Relaxed structures: PtCu2Zn3

In PtCu2Zn3, one Zn atom in 18 (next to 7 Cu, 1 Pt and 6 Zn) was replaced by Mg or Hg. All runs used one cell of 36 atoms, in which the atoms and the lattice relaxed.

PtCu2Zn3 (P-3m1), relaxed in r2SCAN (VASP):
{"group": "P-3m1", "cell": {"a": 4.218, "c": 10.278}, "sites": [["Cu", "1a", 0, 0, 0], ["Cu", "1b", 0, 0, 0.5], ["Cu", "2d", "1/3", "2/3", 0.6659], ["Pt", "2d", "1/3", "2/3", 0.1695], ["Zn", "2c", 0, 0, 0.2567], ["Zn", "2d", "1/3", "2/3", 0.4235], ["Zn", "2d", "1/3", "2/3", 0.9172]]}

PtCu2Zn3 (P-3m1), relaxed in PBEsol (VASP):
{"group": "P-3m1", "cell": {"a": 4.2, "c": 10.231}, "sites": [["Cu", "1a", 0, 0, 0], ["Cu", "1b", 0, 0, 0.5], ["Cu", "2d", "1/3", "2/3", 0.6672], ["Pt", "2d", "1/3", "2/3", 0.17], ["Zn", "2c", 0, 0, 0.2565], ["Zn", "2d", "1/3", "2/3", 0.4242], ["Zn", "2d", "1/3", "2/3", 0.9177]]}

Mg substituting for Zn (next to 7 Cu, 1 Pt and 6 Zn) in PtCu2Zn3 (P-3m1), 1 in 18, relaxed in r2SCAN (VASP):
{"group": "P31m", "cell": {"a": 7.326, "c": 10.302}, "sites": [["Cu", "1a", 0, 0, 0.3328], ["Cu", "2b", "1/3", "2/3", 0.3318], ["Cu", "3c", 0, 0.3304, 0.0008], ["Cu", "3c", 0, 0.3428, 0.498], ["Cu", "3c", 0, 0.653, 0.6671], ["Mg", "1a", 0, 0, 0.5834], ["Pt", "1a", 0, 0, 0.8407], ["Pt", "2b", "1/3", "2/3", 0.8277], ["Pt", "3c", 0, 0.6622, 0.169], ["Zn", "1a", 0, 0, 0.0894], ["Zn", "2b", "1/3", "2/3", 0.0799], ["Zn", "2b", "1/3", "2/3", 0.5741], ["Zn", "3c", 0, 0.3256, 0.7439], ["Zn", "3c", 0, 0.3304, 0.2561], ["Zn", "3c", 0, 0.6627, 0.9174], ["Zn", "3c", 0, 0.6723, 0.4231]]}

Mg substituting for Zn (next to 7 Cu, 1 Pt and 6 Zn) in PtCu2Zn3 (P-3m1), 1 in 18, relaxed in PBEsol (VASP):
{"group": "P31m", "cell": {"a": 7.296, "c": 10.26}, "sites": [["Cu", "1a", 0, 0, 0.3316], ["Cu", "2b", "1/3", "2/3", 0.3307], ["Cu", "3c", 0, 0.3304, 0.0004], ["Cu", "3c", 0, 0.3435, 0.498], ["Cu", "3c", 0, 0.6521, 0.6684], ["Mg", "1a", 0, 0, 0.5831], ["Pt", "1a", 0, 0, 0.8413], ["Pt", "2b", "1/3", "2/3", 0.8273], ["Pt", "3c", 0, 0.6623, 0.1694], ["Zn", "1a", 0, 0, 0.0892], ["Zn", "2b", "1/3", "2/3", 0.0797], ["Zn", "2b", "1/3", "2/3", 0.5737], ["Zn", "3c", 0, 0.3248, 0.744], ["Zn", "3c", 0, 0.3306, 0.2559], ["Zn", "3c", 0, 0.6624, 0.9178], ["Zn", "3c", 0, 0.6727, 0.4235]]}

Hg substituting for Zn (next to 7 Cu, 1 Pt and 6 Zn) in PtCu2Zn3 (P-3m1), 1 in 18, relaxed in r2SCAN (VASP):
{"group": "P31m", "cell": {"a": 7.341, "c": 10.339}, "sites": [["Cu", "1a", 0, 0, 0.3245], ["Cu", "2b", "1/3", "2/3", 0.3332], ["Cu", "3c", 0, 0.3316, 0.0012], ["Cu", "3c", 0, 0.3493, 0.4979], ["Cu", "3c", 0, 0.6484, 0.6675], ["Hg", "1a", 0, 0, 0.576], ["Pt", "1a", 0, 0, 0.8469], ["Pt", "2b", "1/3", "2/3", 0.8277], ["Pt", "3c", 0, 0.6629, 0.1693], ["Zn", "1a", 0, 0, 0.0889], ["Zn", "2b", "1/3", "2/3", 0.0803], ["Zn", "2b", "1/3", "2/3", 0.575], ["Zn", "3c", 0, 0.3251, 0.7465], ["Zn", "3c", 0, 0.3319, 0.2553], ["Zn", "3c", 0, 0.6621, 0.918], ["Zn", "3c", 0, 0.6701, 0.4213]]}

Hg substituting for Zn (next to 7 Cu, 1 Pt and 6 Zn) in PtCu2Zn3 (P-3m1), 1 in 18, relaxed in PBEsol (VASP):
{"group": "P31m", "cell": {"a": 7.309, "c": 10.291}, "sites": [["Cu", "1a", 0, 0, 0.3236], ["Cu", "2b", "1/3", "2/3", 0.3322], ["Cu", "3c", 0, 0.3316, 0.0006], ["Cu", "3c", 0, 0.3495, 0.4981], ["Cu", "3c", 0, 0.6489, 0.6688], ["Hg", "1a", 0, 0, 0.5756], ["Pt", "1a", 0, 0, 0.8459], ["Pt", "2b", "1/3", "2/3", 0.8276], ["Pt", "3c", 0, 0.6633, 0.1697], ["Zn", "1a", 0, 0, 0.0879], ["Zn", "2b", "1/3", "2/3", 0.0804], ["Zn", "2b", "1/3", "2/3", 0.5748], ["Zn", "3c", 0, 0.325, 0.7462], ["Zn", "3c", 0, 0.3323, 0.2552], ["Zn", "3c", 0, 0.6621, 0.9184], ["Zn", "3c", 0, 0.6707, 0.422]]}
